Monoclinic HfZr2Sn3N8 from first principles

HfZr2Sn3N8 was built from Hf3Ge3N8 (R-3m; itself made from Ge3N4 by substitution) by replacing Ge by Sn, then replacing 66.7% of the Hf by Zr in an ordered pattern.

Method
Structure relaxed by PBEsol in the program VASP. Also run on that structure: the hybrid PBEsol0 (VASP) and SCAN (VASP). Relaxed separately: the machine-learned potential PET-OMat-S.

Computing times, on virtual CPUs of a shared server
Method | k-points | One run
PBEsol (VASP) | 5×5×5 | 3.1 min on 4 CPUs
SCAN (VASP) | 5×5×5 | 7.4 min on 4 CPUs
PBEsol0 (VASP) | 3×3×3 | 17 min on 12 CPUs
PET-OMat-S | n/a | under 1 s on 1 CPU
One run is the wall time to compute the 14-atom cell from scratch, at fixed geometry with those k-points, plus any analysis of its bands, orbitals and charges, which differs between methods.

Structure
Monoclinic, C2/m (No. 12), with a = 11.048 Å, b = 6.430 Å, c = 6.395 Å, β = 124.9°
N 4i (0.2437, 0, 0.227), 8j (0.0073, 0.234, 0.754), 4i (0.2392, 0, 0.757)
Sn 2a (0, 0, 0), 4i (0.3733, 0, 0.626)
Zr 4e (1/4, 1/4, 0)
Hf 2c (0, 0, 1/2)

Hf has 6 N at 2.17 to 2.18 Å; Zr has 6 N at 2.19 to 2.20 Å.

Properties
Property | Method and value
Band gap (eV) | PBEsol gives 0.02, PBEsol0 gives 1.82, SCAN gives 0.45
Formation energy (eV/atom) | PBEsol gives −0.792, PET-OMat-S gives −0.703
Volume per atom (Å³) | PBEsol gives 13.30, PET-OMat-S gives 13.68
Bulk modulus (GPa) | PET-OMat-S gives 171
Harmonic-mean electron mass (m_e) | SCAN gives 0.169
Harmonic-mean hole mass (m_e) | SCAN gives 0.43

The PBEsol gap is so narrow that the bands may be crossed or inverted.

Stability
At 0 K, PET-OMat-S finds no imaginary vibration at the zone centre.